Computed properties of La2Y2PTeSe2 (Pm)

This crystal was derived from La4PTeSe2 (P2/m) by making a 1 + 1 superlattice of La and Y (001) planes (on the ordered crystal's own axes).

Method
VASP relaxed the cell in r2SCAN, with PBE PAW potentials (P, Se, Y_sv, Te, La), a 450 eV cutoff, Gaussian smearing of 0.1 eV. That geometry also served for BEEF-vdW (VASP). A copy was also relaxed with PBEsol (Quantum ESPRESSO) and the machine-learned potential MACE-MPA-0.

Computing times, on virtual CPUs of a shared Intel Xeon server
Method | k-points | One run
r2SCAN (VASP) | 9×6×6 | not given
PBEsol (Quantum ESPRESSO) | 9×6×6 | 5.6 min on 8 CPUs
BEEF-vdW (VASP) | 9×6×6 | not given
MACE-MPA-0 | n/a | under 1 s on 1 CPU
One run is the wall time to compute the 8-atom cell from scratch, at fixed geometry with those k-points, plus any analysis of its bands, orbitals and charges, which differs between methods.

The formation energy's elemental references include orthorhombic P. BEEF-vdW is a GGA with nonlocal correlation for dispersion forces, fitted with surface chemistry in mind. The density of states is a broadened average over interpolated bands, and can be 20% or more from the value at the Fermi level itself.

Structure
The crystal is monoclinic (Pm). Its primitive cell in POSCAR format:
La2Y2PTeSe2
1.0
0 -4.2174 0
-7.296 0 0.0012
2.4509 0 -7.1033
P Se Te Y La
1 2 1 2 2
Direct
0 0.0054 0.0135
0.5 0.5067 0.0233
0 0.4937 0.48
0.5 0.9951 0.4869
0 0.7482 0.2217
0.5 0.2359 0.2241
0 0.2595 0.7773
0.5 0.7556 0.7732

Properties
Method | Formation energy (eV/atom) | Volume per atom (Å³) | Bulk modulus (GPa) | Density of states within 0.4 eV of E_F (states/eV per atom)
r2SCAN | −1.992 | 27.32 | n/a | 0.42
PBEsol | −1.778 | 26.20 | n/a | 0.42
MACE-MPA-0 | −1.754 | 27.36 | 66 | n/a
BEEF-vdW | n/a | n/a | n/a | 0.49

It has no band gap in r2SCAN, and the states at the Fermi level are mainly Y d and La d.

Stability
At 0 K, MACE-MPA-0 finds no imaginary vibration in a supercell of 16 atoms.